Relaxed structures: Lu4IrAuAg2

A uniaxial stress strained Lu4IrAuAg2 along [0001]. Positive strain is tensile. Indices refer to the conventional cell of the ordered crystal (R-3m). On the cubic axes of the simpler crystal in which Ir and Au aren't told apart, [0001] is of the type <111>. The atoms and the rest of the lattice relaxed, so that the only stress is the imposed one.

Lu4IrAuAg2 (R-3m), -1.2% uniaxial strain along [0001], relaxed in PBEsol (VASP):
{"group": "R-3m", "cell": {"a": 4.877, "c": 23.472}, "sites": [["Ag", "6c", 0, 0, 0.2479], ["Au", "3b", 0, 0, 0.5], ["Ir", "3a", 0, 0, 0], ["Lu", "6c", 0, 0, 0.1205], ["Lu", "6c", 0, 0, 0.3715]]}

Lu4IrAuAg2 (R-3m), -2.4% uniaxial strain along [0001], relaxed in PBEsol (VASP):
{"group": "R-3m", "cell": {"a": 4.895, "c": 23.187}, "sites": [["Ag", "6c", 0, 0, 0.2478], ["Au", "3b", 0, 0, 0.5], ["Ir", "3a", 0, 0, 0], ["Lu", "6c", 0, 0, 0.1204], ["Lu", "6c", 0, 0, 0.3717]]}

Lu4IrAuAg2 (R-3m), -3.6% uniaxial strain along [0001], relaxed in PBEsol (VASP):
{"group": "R-3m", "cell": {"a": 4.914, "c": 22.902}, "sites": [["Ag", "6c", 0, 0, 0.2477], ["Au", "3b", 0, 0, 0.5], ["Ir", "3a", 0, 0, 0], ["Lu", "6c", 0, 0, 0.1204], ["Lu", "6c", 0, 0, 0.3718]]}

Lu4IrAuAg2 (R-3m), -3.6% uniaxial strain along [0001], other dimensions held, relaxed in PBEsol (VASP):
{"group": "R-3m", "cell": {"a": 4.859, "c": 22.902}, "sites": [["Ag", "6c", 0, 0, 0.2479], ["Au", "3b", 0, 0, 0.5], ["Ir", "3a", 0, 0, 0], ["Lu", "6c", 0, 0, 0.1207], ["Lu", "6c", 0, 0, 0.3719]]}
